Computed properties of Zn4Te2SSe (C2)

This crystal was derived from Zn4S3Se (Amm2; itself made from ZnS by substitution) by replacing 66.7% of the S by Te in an ordered pattern, then rearranging the S and Se atoms into a pattern of space group C2.

How was it computed?
The geometry is from PBEsol (GPAW, 500 eV cutoff) under symmetry constraints. Single-point runs followed with the hybrid HSE06 (VASP). Values from the machine-learned potential PET-OMat-S follow a separate relaxation.

Computing times, on virtual CPUs of a shared server
Method | k-points | One run
PBEsol (GPAW) | 3×3×3 | 12 min on 8 CPUs
mBJ (VASP) | 3×3×3 | not given
HSE06 (VASP) | 2×2×2 | not given
PET-OMat-S | n/a | under 1 s on 1 CPU
One run is the wall time to compute the 24-atom cell from scratch, at fixed geometry with those k-points, plus any analysis of its bands, orbitals and charges, which differs between methods.

Spin-orbit coupling is left out of the properties listed below, though the crystal holds Te. The formation energy's elemental references include the S8 molecule.

What does the calculation predict?
Method | Band gap (eV) | Formation energy (eV/atom) | Volume per atom (Å³) | Bulk modulus (GPa)
PBEsol | 0.92 | −0.532 | 24.10 | n/a
HSE06 | 1.98 | n/a | n/a | n/a
PET-OMat-S | n/a | −0.580 | 25.59 | 50

In PBEsol the gap is direct in this ordered cell. The force field Stillinger-Weber disagrees on the bulk modulus, giving 82 GPa.

What is known of its stability?
At 0 K, PET-OMat-S finds no imaginary vibration at the zone centre.

Where are the atoms?
Monoclinic, C2 (No. 5), with a = 11.583 Å, b = 11.523 Å, c = 9.137 Å, β = 108.5°
Te 4c (0.0835, 0.2060, 0.833), 4c (0.4164, 0.2107, 0.166), 4c (0.2497, 0.2084, 0.499)
S 4c (0.1633, 0.9582, 0.170), 2b (0, 0.9591, 1/2)
Se 2b (0, 0.4574, 1/2), 4c (0.1698, 0.4587, 0.163)
Zn 4c (0.3396, 0.3466, 0.339), 2a (0, 0.3412, 0), 4c (0.2457, 0.0711, 0.011), 4c (0.0826, 0.0680, 0.336), 4c (0.0838, 0.5743, 0.331), 4c (0.1734, 0.3449, 0.673), 2a (0, 0.8500, 0)